Relaxed structures: Fe2Co2Ni

Hydrostatic pressure was applied to Fe2Co2Ni. The atoms and the lattice relaxed at each pressure.

Fe2Co2Ni (C2/m), at 2.5 GPa, spin-polarized, relaxed in PBE (VASP):
{"group": "C2/m", "cell": {"a": 8.252, "b": 2.483, "c": 6.128, "beta": 117.63}, "sites": [["Co", "4i", 0.2074, 0, 0.3072], ["Fe", "4i", 0.0952, 0.5, 0.895], ["Ni", "2c", 0, 0, 0.5]]}

Fe2Co2Ni (C2/m), at 5 GPa, spin-polarized, relaxed in PBE (VASP):
{"group": "C2/m", "cell": {"a": 8.217, "b": 2.474, "c": 6.105, "beta": 117.67}, "sites": [["Co", "4i", 0.2072, 0, 0.307], ["Fe", "4i", 0.0953, 0.5, 0.8951], ["Ni", "2c", 0, 0, 0.5]]}

Fe2Co2Ni (C2/m), at 10 GPa, spin-polarized, relaxed in PBE (VASP):
{"group": "C2/m", "cell": {"a": 8.155, "b": 2.455, "c": 6.063, "beta": 117.74}, "sites": [["Co", "4i", 0.2068, 0, 0.3066], ["Fe", "4i", 0.0955, 0.5, 0.8952], ["Ni", "2c", 0, 0, 0.5]]}
